Relaxed structures: La2Pt3NiSi4

One point defect at a time was put into La2Pt3NiSi4: Pt-on-La antisite; Pt vacancy (4-fold site). The perfect cell has 30 atoms. Its lattice was held, and the atoms relaxed.

La2Pt3NiSi4 (P-4m2), relaxed in r2SCAN:
{"group": "P-4m2", "cell": {"a": 4.254, "c": 9.866}, "sites": [["La", "2g", 0, 0.5, 0.749], ["Ni", "1a", 0, 0, 0], ["Pt", "1b", 0.5, 0.5, 0], ["Pt", "2g", 0, 0.5, 0.3773], ["Si", "1c", 0.5, 0.5, 0.5], ["Si", "1d", 0, 0, 0.5], ["Si", "2g", 0, 0.5, 0.1228]]}

La2Pt3NiSi4 (P-4m2), relaxed in PBEsol:
{"group": "P-4m2", "cell": {"a": 4.225, "c": 9.79}, "sites": [["La", "2g", 0, 0.5, 0.7491], ["Ni", "1a", 0, 0, 0], ["Pt", "1b", 0.5, 0.5, 0], ["Pt", "2g", 0, 0.5, 0.3764], ["Si", "1c", 0.5, 0.5, 0.5], ["Si", "1d", 0, 0, 0.5], ["Si", "2g", 0, 0.5, 0.1238]]}

A neutral Pt-on-La antisite in La2Pt3NiSi4 (P-4m2), 30-atom cell, relaxed in r2SCAN:
30
Lattice="-4.2545 -4.2545 0 -4.2545 8.5089 0 0 0 -9.8664" pbc="T T T"
Ni -4.178 -0.098 -9.864
Pt -6.512 2.095 -9.763
Pt -2.165 2.106 -9.844
Ni -4.218 4.234 -9.828
Pt -6.263 6.304 -9.763
Si -6.298 -0.043 -8.65
Si -2.128 -0.028 -8.641
Si -6.42 4.207 -8.634
Pt -4.264 7.463 -7.756
La -4.243 -2.132 -7.379
La -4.263 2.092 -7.384
Pt -6.384 4.176 -6.152
Pt -2.106 -0.061 -6.126
Pt -2.148 4.225 -6.147
Si -4.272 4.262 -4.96
Si -6.303 6.304 -4.956
Si -4.247 8.356 -4.958
Si -4.245 -0.003 -4.938
Si -6.428 2.057 -4.926
Si -2.159 2.095 -4.934
Pt -4.235 -2.179 -3.793
Pt -4.283 2.108 -3.703
Pt -4.249 6.32 -3.645
La -2.128 -0.018 -2.48
La -6.394 4.224 -2.459
La -2.122 4.194 -2.456
Si -4.208 -2.127 -1.211
Si -4.259 6.382 -1.219
Si -4.328 2.052 -1.139
Ni -0.083 0.082 -0.167

A neutral Pt-on-La antisite in La2Pt3NiSi4 (P-4m2), 30-atom cell, relaxed in PBEsol:
30
Lattice="-4.225 -4.225 0 -4.2245 8.4495 0 0 0 -9.7896" pbc="T T T"
Ni -4.18 -0.062 -9.786
Pt -2.14 2.088 -9.778
Ni -4.194 4.211 -9.753
Pt -6.448 2.06 -9.688
Pt -6.227 6.262 -9.686
Si -6.261 -0.055 -8.562
Si -2.122 -0.024 -8.574
Si -6.374 4.169 -8.569
Pt -4.237 7.336 -7.71
La -4.214 -2.129 -7.33
La -4.229 2.072 -7.326
Pt -2.077 -0.066 -6.099
Pt -6.357 4.144 -6.119
Pt -2.134 4.195 -6.101
Si -4.208 -0.009 -4.906
Si -6.379 2.048 -4.882
Si -2.135 2.073 -4.897
Si -4.251 4.225 -4.922
Si -6.269 6.26 -4.919
Si -4.219 8.324 -4.898
Pt -4.204 -2.154 -3.735
Pt -4.248 2.092 -3.666
Pt -4.224 6.279 -3.611
La -2.111 -0.014 -2.455
La -6.349 4.197 -2.44
La -2.109 4.169 -2.444
Si -4.177 -2.091 -1.211
Si -4.292 2.052 -1.15
Si -4.225 6.344 -1.205
Ni -0.06 0.102 -0.151

A neutral Pt vacancy (4-fold site) in La2Pt3NiSi4 (P-4m2), 30-atom cell, relaxed in r2SCAN:
{"group": "C222", "cell": {"a": 6.017, "b": 18.05, "c": 9.866}, "sites": [["La", "4k", 0.25, 0.25, 0.2565], ["La", "8l", 0.2486, 0.0819, 0.7597], ["Ni", "2b", 0, 0.5, 0], ["Ni", "4g", 0, 0.1674, 0], ["Pt", "4g", 0, 0.326, 0], ["Pt", "4k", 0.25, 0.25, 0.617], ["Pt", "8l", 0.2492, 0.0816, 0.3717], ["Si", "2c", 0, 0.5, 0.5], ["Si", "2d", 0, 0, 0.5], ["Si", "4h", 0, 0.1635, 0.5], ["Si", "4h", 0, 0.3372, 0.5], ["Si", "4k", 0.25, 0.25, 0.8699], ["Si", "8l", 0.2436, 0.4138, 0.1136]]}

A neutral Pt vacancy (4-fold site) in La2Pt3NiSi4 (P-4m2), 30-atom cell, relaxed in PBEsol:
{"group": "C222", "cell": {"a": 5.975, "b": 17.924, "c": 9.79}, "sites": [["La", "4k", 0.25, 0.25, 0.2556], ["La", "8l", 0.25, 0.4177, 0.7586], ["Ni", "2b", 0, 0.5, 0], ["Ni", "4g", 0, 0.1688, 0], ["Pt", "4g", 0, 0.3274, 0], ["Pt", "4k", 0.25, 0.25, 0.618], ["Pt", "8l", 0.2489, 0.0816, 0.3703], ["Si", "2c", 0, 0.5, 0.5], ["Si", "2d", 0, 0, 0.5], ["Si", "4h", 0, 0.1637, 0.5], ["Si", "4h", 0, 0.337, 0.5], ["Si", "4k", 0.25, 0.25, 0.8695], ["Si", "8l", 0.2486, 0.4147, 0.1134]]}
